Crystal record: SnPbSSe (Pmc21)

This crystal was built from SnGeSSe (Pmc21; itself made from GeSe by substitution) by replacing Ge by Pb.

Our DFT code relaxed the cell in rVV10, with our DFT code's soft PAW datasets, plane waves to 420 eV, Gaussian smearing of 0.1 eV. That geometry also served for the hybrid HSE03 (our DFT code). A copy was also relaxed with r2SCAN+rVV10 (our DFT code) and LDA (VASP).

Computing times, on virtual CPUs of a shared Intel Xeon (Granite Rapids) server
Method | k-points | One run
rVV10 (our DFT code) | 10×8×4 | 3.2 min on 2 CPUs
LDA (VASP) | 10×8×4 | not given
r2SCAN+rVV10 (our DFT code) | 10×8×4 | 2.5 min on 2 CPUs
HSE03 (our DFT code) | 6×5×2 | 5.8 min on 2 CPUs
One run is the wall time to compute the 8-atom cell from scratch, at fixed geometry with those k-points, plus any analysis of its bands, orbitals and charges, which differs between methods.

The HSE03 k-mesh misses a band edge, which was reached by a step of 0.21 eV along the rVV10 bands. Spin-orbit coupling is left out of the properties listed below, though the crystal holds Pb. The formation energy's elemental references include the S8 molecule. In LDA, the conduction edge lies off the points of symmetry and was only roughly located, which at times puts the electron mass 10% or more off. The geometry comes from the rVV10 functional, which tends to make lattice constants too large, by up to about 3%.

Band gap (eV): rVV10 gives 0.57, HSE03 gives 0.92, r2SCAN+rVV10 gives 0.75, LDA gives 0.45
Formation energy (eV/atom): rVV10 gives −0.575, r2SCAN+rVV10 gives −0.614, LDA gives −0.541
Volume per atom (Å³): rVV10 gives 27.97, r2SCAN+rVV10 gives 26.47, LDA gives 24.68
Harmonic-mean electron mass (m_e): LDA gives 0.187
Harmonic-mean hole mass (m_e): r2SCAN+rVV10 gives 0.47

In rVV10 the gap is indirect; the valence edge is mainly Se p and Sn s.

The polar vibrations of monochalcogenides of Ge, Sn or Pb are sensitive to the pseudopotential, the basis and, with a narrow gap or none, the k-mesh. Under one functional, two programs can differ on them by tens of cm⁻¹, and even on whether the cell is stable, so a difference between methods needn't come from the functional. At 0 K, rVV10 finds no imaginary vibration at the zone centre.

Orthorhombic, Pmc21 (No. 26), with a = 4.269 Å, b = 4.402 Å, c = 11.906 Å
S 2b (1/2, 0.311, 0.1500)
Pb 2a (0, 0.116, 0.6163)
Se 2a (0, 0.213, 0.8644)
Sn 2b (1/2, 0.356, 0.3693)

Sn has 1 S at 2.62 and 4 Se at 2.85 to 3.29 Å; Pb has 4 S at 2.87 to 3.33 and 2 Se at 2.98 to 3.33 Å.